Relaxed structures: Sr2AlTaS6

In Sr2AlTaS6, every S atom was replaced by O, Se or Te. Each began in the structure of Sr2AlTaS6, and the atoms and the lattice relaxed within its symmetry.

Sr2AlTaSe6 (C2/m), held on the lattice of Sr2AlTaS6, relaxed in PBEsol (VASP):
{"group": "C2/m", "cell": {"a": 11.506, "b": 6.643, "c": 6.797, "beta": 125.93}, "sites": [["Al", "2a", 0, 0, 0], ["Se", "4i", 0.2453, 0, 0.1515], ["Se", "8j", 0.0538, 0.2437, 0.3013], ["Sr", "4i", 0.2473, 0.5, 0.2567], ["Ta", "2d", 0, 0.5, 0.5]]}
